Relaxed structures: SrCaCl2Br2

In SrCaCl2Br2, every Cl atom was replaced by F or I. Each began in the structure of SrCaCl2Br2, and the atoms and the lattice relaxed within its symmetry.

SrCaF2Br2 (P-1), relaxed in PBEsol:
{"group": "P-1", "cell": {"a": 7.115, "b": 7.166, "c": 7.198, "alpha": 70.96, "beta": 66.77, "gamma": 66.74}, "sites": [["Br", "2i", 0.3688, 0.0401, 0.8032], ["Br", "2i", 0.3696, 0.5425, 0.2766], ["Ca", "2i", 0.242, 0.3279, 0.0748], ["F", "2i", 0.101, 0.6335, 0.898], ["F", "2i", 0.1066, 0.1458, 0.3782], ["Sr", "2i", 0.2579, 0.8231, 0.5748]]}

SrCaI2Br2 (P-1), relaxed in PBEsol:
{"group": "P-1", "cell": {"a": 7.544, "b": 7.549, "c": 8.065, "alpha": 72.93, "beta": 72.98, "gamma": 78.15}, "sites": [["Br", "2i", 0.013, 0.7812, 0.4463], ["Br", "2i", 0.4731, 0.7424, 0.5493], ["Ca", "2i", 0.3097, 0.0551, 0.2909], ["I", "2i", 0.2397, 0.4692, 0.0852], ["I", "2i", 0.2729, 0.0033, 0.9295], ["Sr", "2i", 0.1927, 0.4385, 0.7059]]}
